Relaxed structures: ZrRhAs

One point defect at a time was put into ZrRhAs: As vacancy (next to 3 Rh and 6 Zr); Zr vacancy; As-on-Rh antisite. The perfect cell has 27 atoms. Its lattice was held, and the atoms relaxed.

ZrRhAs (P31m), relaxed in r2SCAN:
{"group": "P31m", "cell": {"a": 6.68, "c": 3.864}, "sites": [["As", "1a", 0, 0, 0.9998], ["As", "2b", "1/3", "2/3", 0.5002], ["Rh", "3c", 0, 0.2586, 0.4997], ["Zr", "3c", 0, 0.5908, 0.0002]]}

ZrRhAs (P31m), relaxed in PBEsol:
{"group": "P31m", "cell": {"a": 6.618, "c": 3.845}, "sites": [["As", "1a", 0, 0, 0.9998], ["As", "2b", "1/3", "2/3", 0.5002], ["Rh", "3c", 0, 0.2555, 0.4998], ["Zr", "3c", 0, 0.5895, 0.0002]]}

A neutral As vacancy (next to 3 Rh and 6 Zr) in ZrRhAs (P31m), 27-atom cell, relaxed in r2SCAN:
{"group": "R3", "cell": {"a": 11.57, "c": 11.593}, "sites": [["As", "3a", 0, 0, 0.1724], ["As", "3a", 0, 0, 0.8263], ["As", "9b", 0.002, 0.3378, 0.3325], ["As", "9b", 0.0072, 0.6684, 0.8336], ["Rh", "9b", 0.1643, 0.4119, 0.1649], ["Rh", "9b", 0.1719, 0.4238, 0.8342], ["Rh", "9b", 0.1731, 0.4156, 0.4989], ["Zr", "9b", 0.051, 0.861, 0.6557], ["Zr", "9b", 0.0556, 0.8697, 0.3504], ["Zr", "9b", 0.0597, 0.8664, 0.997]]}

A neutral As vacancy (next to 3 Rh and 6 Zr) in ZrRhAs (P31m), 27-atom cell, relaxed in PBEsol:
{"group": "R3", "cell": {"a": 11.464, "c": 11.534}, "sites": [["As", "3a", 0, 0, 0.1722], ["As", "3a", 0, 0, 0.827], ["As", "9b", 0.0016, 0.3373, 0.3325], ["As", "9b", 0.0059, 0.6687, 0.8336], ["Rh", "9b", 0.1635, 0.4112, 0.1649], ["Rh", "9b", 0.1702, 0.4157, 0.4988], ["Rh", "9b", 0.1704, 0.4214, 0.8342], ["Zr", "9b", 0.0518, 0.8616, 0.6561], ["Zr", "9b", 0.0555, 0.8685, 0.349], ["Zr", "9b", 0.0588, 0.8653, 0.9978]]}

A neutral Zr vacancy in ZrRhAs (P31m), 27-atom cell, relaxed in r2SCAN:
26
Lattice="6.6799 0 3.8644 -3.34 5.785 3.8644 -3.34 -5.785 3.8644" pbc="T T T"
Rh -1.013 -1.524 1.797
Rh 1.826 0.115 1.797
Rh -0.832 1.44 2.248
Zr 1.401 -2.426 3.742
As 0.096 -0.167 3.808
Zr -2.845 -0.036 3.844
Zr 1.454 2.446 3.844
Zr -1.949 -3.321 3.919
Zr 3.85 0.027 3.919
Zr -2.02 3.499 3.918
Rh -0.863 1.495 5.416
As 0.119 -3.748 5.823
As 3.186 -1.977 5.823
As -3.389 -1.935 5.787
As -3.394 1.938 5.765
As 3.37 1.967 5.787
As 0.019 3.908 5.765
Rh -0.878 -1.368 5.855
Rh 1.624 0.077 5.855
Rh -4.976 0.005 5.99
Rh 2.483 4.312 5.99
Zr -2.584 0.05 7.68
Zr 1.248 2.262 7.68
As 3.208 -5.557 7.824
As 0.236 -0.41 7.869
Rh -0.751 1.301 9.438

A neutral Zr vacancy in ZrRhAs (P31m), 27-atom cell, relaxed in PBEsol:
26
Lattice="6.6185 0 3.8447 -3.3092 5.7318 3.8447 -3.3092 -5.7318 3.8447" pbc="T T T"
Rh -0.919 -1.491 1.872
Rh 1.751 0.05 1.872
Rh -0.839 1.454 2.031
Zr 1.36 -2.355 3.786
Zr -2.774 -0.002 3.806
As 0.01 -0.017 3.799
Zr 1.389 2.402 3.806
Zr -1.932 -3.337 3.887
Zr 3.855 0.005 3.887
Zr -1.955 3.386 3.893
As -3.383 -1.912 5.71
As 3.347 1.974 5.71
As 0.081 -3.744 5.818
As 3.202 -1.942 5.818
Rh -0.856 -1.388 5.763
Rh -4.947 0.033 5.849
Rh 1.63 0.047 5.763
Rh -0.809 1.402 5.757
As -3.309 1.911 5.768
As 0 3.821 5.768
Rh 2.445 4.301 5.849
As 3.256 -5.64 7.721
As 0.159 -0.275 7.73
Zr -2.666 0.01 7.689
Zr 1.324 2.314 7.689
Rh -0.777 1.345 9.444

A neutral As-on-Rh antisite in ZrRhAs (P31m), 27-atom cell, relaxed in r2SCAN:
27
Lattice="6.6799 0 3.8644 -3.34 5.785 3.8644 -3.34 -5.785 3.8644" pbc="T T T"
Rh -0.843 -1.432 1.918
Rh 1.661 0.014 1.918
As -0.759 1.315 1.885
Zr -1.939 3.358 3.732
Zr -2.565 0.125 3.826
Zr 1.174 2.284 3.826
Zr -2.009 -3.449 3.884
Zr 3.992 0.015 3.884
Zr 1.419 -2.458 3.956
As 0.133 -0.23 4.083
As -3.372 -1.691 5.739
Rh -4.902 0.197 5.673
As 3.15 2.074 5.739
Rh 2.28 4.344 5.673
Rh -0.859 1.488 5.831
As -3.292 2.022 5.802
As -0.105 3.862 5.802
Rh 2.494 -4.319 5.877
As -0.017 -3.881 5.853
As 3.369 -1.926 5.853
Rh -0.942 -1.61 5.883
Rh 1.866 0.011 5.883
As -0.016 0.027 7.71
Zr 1.381 -2.392 7.798
Zr -2.771 0.029 7.759
Zr 1.361 2.414 7.759
As 0.11 -0.19 11.37

A neutral As-on-Rh antisite in ZrRhAs (P31m), 27-atom cell, relaxed in PBEsol:
27
Lattice="6.6185 0 3.8447 -3.3092 5.7318 3.8447 -3.3092 -5.7318 3.8447" pbc="T T T"
Rh -0.82 -1.416 1.912
Rh 1.636 0.002 1.912
As -0.76 1.316 1.878
Zr -1.915 3.318 3.726
Zr -2.569 0.108 3.803
Zr 1.191 2.279 3.803
Zr -1.98 -3.396 3.859
Zr 1.408 -2.439 3.918
Zr 3.931 0.017 3.859
As 0.123 -0.213 4.03
As -3.323 -1.698 5.718
As 3.132 2.029 5.718
Rh 2.471 -4.28 5.848
As -0.019 -3.837 5.818
As 3.332 -1.902 5.818
Rh -0.844 1.463 5.778
As -3.27 1.985 5.768
As -0.084 3.825 5.768
Rh -0.899 -1.546 5.854
Rh 1.788 0.005 5.854
Zr -2.752 0.032 7.723
As -0.022 0.038 7.683
Zr 1.348 2.399 7.723
Zr 1.371 -2.375 7.756
Rh -1.008 -1.43 9.502
Rh 1.743 0.158 9.502
As 0.099 -0.172 11.333
